Relaxed structures: Ti2Fe2RhPtAl2

In Ti2Fe2RhPtAl2, one Rh atom in 4 was replaced by Ru or Au. All runs used one cell of 32 atoms, in which the atoms and the lattice relaxed.

Ru substituting for Rh in Ti2Fe2RhPtAl2 (P-4m2), 1 in 4, spin-polarized, relaxed in PBEsol:
{"group": "I-4m2", "cell": {"a": 8.386, "c": 11.928}, "sites": [["Al", "8i", 0, 0.2493, 0.6236], ["Al", "8i", 0, 0.2506, 0.1242], ["Fe", "2c", 0, 0.5, 0.25], ["Fe", "2d", 0, 0.5, 0.75], ["Fe", "4e", 0, 0, 0.2492], ["Fe", "8g", 0.2492, 0.2492, 0], ["Pt", "8h", 0.25, 0.25, 0.25], ["Rh", "2a", 0, 0, 0], ["Rh", "4f", 0, 0.5, 0.5001], ["Ru", "2b", 0, 0, 0.5], ["Ti", "8i", 0, 0.2478, 0.3789], ["Ti", "8i", 0, 0.25, 0.8779]]}

Au substituting for Rh in Ti2Fe2RhPtAl2 (P-4m2), 1 in 4, spin-polarized, relaxed in PBEsol:
{"group": "I-4m2", "cell": {"a": 8.436, "c": 11.985}, "sites": [["Al", "8i", 0, 0.2479, 0.1233], ["Al", "8i", 0, 0.2539, 0.6259], ["Au", "2b", 0, 0, 0.5], ["Fe", "2c", 0, 0.5, 0.25], ["Fe", "2d", 0, 0.5, 0.75], ["Fe", "4e", 0, 0, 0.2495], ["Fe", "8g", 0.2497, 0.2497, 0], ["Pt", "8h", 0.2499, 0.2501, 0.75], ["Rh", "2a", 0, 0, 0], ["Rh", "4f", 0, 0.5, 0.0002], ["Ti", "8i", 0, 0.2489, 0.8781], ["Ti", "8i", 0, 0.2568, 0.3749]]}

Au substituting for Rh in Ti2Fe2RhPtAl2 (P-4m2), 1 in 4, spin-polarized, relaxed in r2SCAN:
{"group": "I-4m2", "cell": {"a": 8.514, "c": 12.06}, "sites": [["Al", "8i", 0, 0.2477, 0.1233], ["Al", "8i", 0, 0.2543, 0.626], ["Au", "2b", 0, 0, 0.5], ["Fe", "2c", 0, 0.5, 0.25], ["Fe", "2d", 0, 0.5, 0.75], ["Fe", "4e", 0, 0, 0.2501], ["Fe", "8g", 0.25, 0.25, 0], ["Pt", "8h", 0.2497, 0.2503, 0.75], ["Rh", "2a", 0, 0, 0], ["Rh", "4f", 0, 0.5, 0], ["Ti", "8i", 0, 0.2488, 0.8781], ["Ti", "8i", 0, 0.257, 0.3746]]}
